Relaxed structures: Pd6GeSi2

Biaxial strain was applied to Pd6GeSi2 in the (0001) plane. Positive strain is tensile. Indices refer to the conventional cell of the ordered crystal (P-62m). The atoms and the rest of the lattice relaxed, so that the only stress is the imposed one.

Pd6GeSi2 (P-62m), relaxed in r2SCAN (VASP):
{"group": "P-62m", "cell": {"a": 6.533, "c": 3.534}, "sites": [["Ge", "1b", 0, 0, 0.5], ["Pd", "3f", 0, 0.7269, 0], ["Pd", "3g", 0, 0.3958, 0.5], ["Si", "2c", "1/3", "2/3", 0]]}

Pd6GeSi2 (P-62m), relaxed in PBEsol (VASP):
{"group": "P-62m", "cell": {"a": 6.581, "c": 3.405}, "sites": [["Ge", "1a", 0, 0, 0], ["Pd", "3f", 0, 0.3924, 0], ["Pd", "3g", 0, 0.7234, 0.5], ["Si", "2d", "1/3", "2/3", 0.5]]}

Pd6GeSi2 (P-62m), +1% biaxial strain in the (0001) plane, relaxed in r2SCAN (VASP):
{"group": "P-62m", "cell": {"a": 6.599, "c": 3.467}, "sites": [["Ge", "1b", 0, 0, 0.5], ["Pd", "3f", 0, 0.7243, 0], ["Pd", "3g", 0, 0.3935, 0.5], ["Si", "2c", "1/3", "2/3", 0]]}

Pd6GeSi2 (P-62m), +1% biaxial strain in the (0001) plane, relaxed in PBEsol (VASP):
{"group": "P-62m", "cell": {"a": 6.646, "c": 3.346}, "sites": [["Ge", "1b", 0, 0, 0.5], ["Pd", "3f", 0, 0.7204, 0], ["Pd", "3g", 0, 0.3898, 0.5], ["Si", "2c", "1/3", "2/3", 0]]}

Pd6GeSi2 (P-62m), +2% biaxial strain in the (0001) plane, relaxed in r2SCAN (VASP):
{"group": "P-62m", "cell": {"a": 6.664, "c": 3.404}, "sites": [["Ge", "1b", 0, 0, 0.5], ["Pd", "3f", 0, 0.7214, 0], ["Pd", "3g", 0, 0.391, 0.5], ["Si", "2c", "1/3", "2/3", 0]]}

Pd6GeSi2 (P-62m), +2% biaxial strain in the (0001) plane, relaxed in PBEsol (VASP):
{"group": "P-62m", "cell": {"a": 6.712, "c": 3.28}, "sites": [["Ge", "1b", 0, 0, 0.5], ["Pd", "3f", 0, 0.7174, 0], ["Pd", "3g", 0, 0.3874, 0.5], ["Si", "2c", "1/3", "2/3", 0]]}

Pd6GeSi2 (P-62m), +3% biaxial strain in the (0001) plane, relaxed in r2SCAN (VASP):
{"group": "P-62m", "cell": {"a": 6.729, "c": 3.346}, "sites": [["Ge", "1b", 0, 0, 0.5], ["Pd", "3f", 0, 0.7187, 0], ["Pd", "3g", 0, 0.3887, 0.5], ["Si", "2c", "1/3", "2/3", 0]]}

Pd6GeSi2 (P-62m), +3% biaxial strain in the (0001) plane, relaxed in PBEsol (VASP):
{"group": "P-62m", "cell": {"a": 6.778, "c": 3.22}, "sites": [["Ge", "1b", 0, 0, 0.5], ["Pd", "3f", 0, 0.7144, 0], ["Pd", "3g", 0, 0.3849, 0.5], ["Si", "2c", "1/3", "2/3", 0]]}

Pd6GeSi2 (P-62m), +3% biaxial strain in the (0001) plane, other dimensions held, relaxed in r2SCAN (VASP):
{"group": "P-62m", "cell": {"a": 6.729, "c": 3.534}, "sites": [["Ge", "1b", 0, 0, 0.5], ["Pd", "3f", 0, 0.7209, 0], ["Pd", "3g", 0, 0.3906, 0.5], ["Si", "2c", "1/3", "2/3", 0]]}

Pd6GeSi2 (P-62m), +3% biaxial strain in the (0001) plane, other dimensions held, relaxed in PBEsol (VASP):
{"group": "P-62m", "cell": {"a": 6.778, "c": 3.406}, "sites": [["Ge", "1b", 0, 0, 0.5], ["Pd", "3f", 0, 0.7175, 0], ["Pd", "3g", 0, 0.3876, 0.5], ["Si", "2c", "1/3", "2/3", 0]]}
